Computed properties of Nb2S3Se (R3m)

Nb2S3Se was modelled from W2S3Se (R3m; itself made from WS2 by substitution) by replacing W by Nb.

Method
Structure relaxed by PBE+D3(BJ) in the program VASP.

Computing times, on virtual CPUs of a shared server
Method | k-points | One run
PBE+D3(BJ) (VASP) | 12×12×12 | 1.9 min on 6 CPUs
r2SCAN+rVV10 (VASP) | 12×12×12 | 6 min on 6 CPUs
One run is the wall time to compute the 6-atom cell from scratch, at fixed geometry with those k-points, plus any analysis of its bands, orbitals and charges, which differs between methods.

The density of states is a broadened average over interpolated bands, and can be 20% or more from the value at the Fermi level itself. The formation energy's elemental references include the S8 molecule.

Structure
data_Nb2S3Se
_symmetry_space_group_name_H-M 'R3m'
_symmetry_Int_Tables_number 160
_cell_length_a 3.329
_cell_length_b 3.329
_cell_length_c 35.767
_cell_angle_alpha 90
_cell_angle_beta 90
_cell_angle_gamma 120
loop_
_atom_site_label
_atom_site_fract_x
_atom_site_fract_y
_atom_site_fract_z
S1 0 0 0.2885
S2 0 0 0.3753
S3 0 0 0.8786
Se1 0 0 0.7873
Nb1 0 0 0.5028
Nb2 0 0 0.9988

Properties
Property | PBE+D3(BJ)
Formation energy (eV/atom) | −1.088
Volume per atom (Å³) | 19.07
Density of states at E_F (states/eV per atom) | 0.88

It has no band gap in PBE+D3(BJ), and the states at the Fermi level are mainly Nb d. The tight-binding model GFN1-xTB disagrees on the density of states at E_F, giving 1.43 states/eV per atom.